Relaxed structures: BaSi2

Films of BaSi2 with (11-20) faces were cut to different thicknesses. Each has the bulk's composition, and bare surfaces. The in-plane lattice was held at the bulk's, and all atoms relaxed.

BaSi2 (P6/mmm), relaxed in LDA (Quantum ESPRESSO):
{"group": "P6/mmm", "cell": {"a": 4.058, "c": 4.976}, "sites": [["Ba", "1a", 0, 0, 0], ["Si", "2d", "1/3", "2/3", 0.5]]}

The (11-20) surface of BaSi2 (P6/mmm), 4.1 Å film, relaxed in LDA (Quantum ESPRESSO):
6
Lattice="4.9764 0 0 0 7.0289 0 0 0 15.0374" pbc="T T F"
Ba 0 3.514 6.297
Si 2.488 1.135 6.544
Si 2.488 5.894 6.544
Si 2.488 2.38 8.493
Si 2.488 4.649 8.493
Ba 0 0 8.74

The (11-20) surface of BaSi2 (P6/mmm), 6.1 Å film, relaxed in LDA (Quantum ESPRESSO):
9
Lattice="4.9764 0 0 0 7.0289 0 0 0 17.0749" pbc="T T F"
Ba 0 3.514 6.17
Si 2.488 1.188 6.46
Si 2.488 5.841 6.46
Ba 0 0 8.537
Si 2.488 2.316 8.537
Si 2.488 4.713 8.537
Si 2.488 1.188 10.615
Si 2.488 5.841 10.615
Ba 0 3.514 10.905

The (11-20) surface of BaSi2 (P6/mmm), 8.1 Å film, relaxed in LDA (Quantum ESPRESSO):
12
Lattice="4.9764 0 0 0 7.0289 0 0 0 19.1123" pbc="T T F"
Ba 0 3.514 6.236
Si 2.488 1.173 6.451
Si 2.488 5.856 6.451
Ba 0 0 8.499
Si 2.488 2.31 8.501
Si 2.488 4.719 8.501
Si 2.488 1.205 10.611
Ba 0 3.514 10.614
Si 2.488 5.824 10.611
Si 2.488 2.342 12.662
Si 2.488 4.687 12.662
Ba 0 0 12.877

The (11-20) surface of BaSi2 (P6/mmm), 10.2 Å film, relaxed in LDA (Quantum ESPRESSO):
15
Lattice="4.9764 0 0 0 7.0289 0 0 0 21.1497" pbc="T T F"
Ba 0 3.514 6.249
Si 2.488 1.173 6.465
Si 2.488 5.856 6.465
Ba 0 0 8.482
Si 2.488 2.323 8.506
Si 2.488 4.706 8.506
Si 2.488 1.196 10.575
Ba 0 3.514 10.575
Si 2.488 5.832 10.575
Si 2.488 2.323 12.644
Si 2.488 4.706 12.644
Ba 0 0 12.668
Si 2.488 1.173 14.684
Si 2.488 5.856 14.684
Ba 0 3.514 14.901
